Relaxed structures: LiMnS2

Biaxial strain was applied to LiMnS2 in the (10-10) plane. Positive strain is tensile. Indices refer to the conventional cell of the ordered crystal (R-3m). On the cubic axes of the simpler crystal in which Li and Mn aren't told apart, (10-10) is of the type {211}. The atoms and the rest of the lattice relaxed, so that the only stress is the imposed one.

LiMnS2 (R-3m), -0.75% biaxial strain in the (10-10) plane, spin-polarized, not the ground state, relaxed in PBE (GPAW):
{"group": "C2/m", "cell": {"a": 6.144, "b": 3.502, "c": 6.327, "beta": 108.89}, "sites": [["Li", "2c", 0, 0, 0.5], ["Mn", "2b", 0, 0.5, 0], ["S", "4i", 0.2419, 0, 0.2287]]}

LiMnS2 (R-3m), -1.5% biaxial strain in the (10-10) plane, spin-polarized, not the ground state, relaxed in PBE (GPAW):
{"group": "C2/m", "cell": {"a": 6.179, "b": 3.476, "c": 6.288, "beta": 109.14}, "sites": [["Li", "2c", 0, 0, 0.5], ["Mn", "2b", 0, 0.5, 0], ["S", "4i", 0.241, 0, 0.23]]}

LiMnS2 (R-3m), -2.25% biaxial strain in the (10-10) plane, spin-polarized, not the ground state, relaxed in PBE (GPAW):
{"group": "C2/m", "cell": {"a": 6.258, "b": 3.449, "c": 6.266, "beta": 109.81}, "sites": [["Li", "2a", 0, 0, 0], ["Mn", "2d", 0, 0.5, 0.5], ["S", "4i", 0.235, 0, 0.7313]]}

LiMnS2 (R-3m), -2.25% biaxial strain in the (10-10) plane, other dimensions held, spin-polarized, not the ground state, relaxed in PBE (GPAW):
{"group": "C2/m", "cell": {"a": 6.112, "b": 3.449, "c": 6.238, "beta": 109.06}, "sites": [["Li", "2a", 0, 0, 0], ["Mn", "2d", 0, 0.5, 0.5], ["S", "4i", 0.2426, 0, 0.732]]}
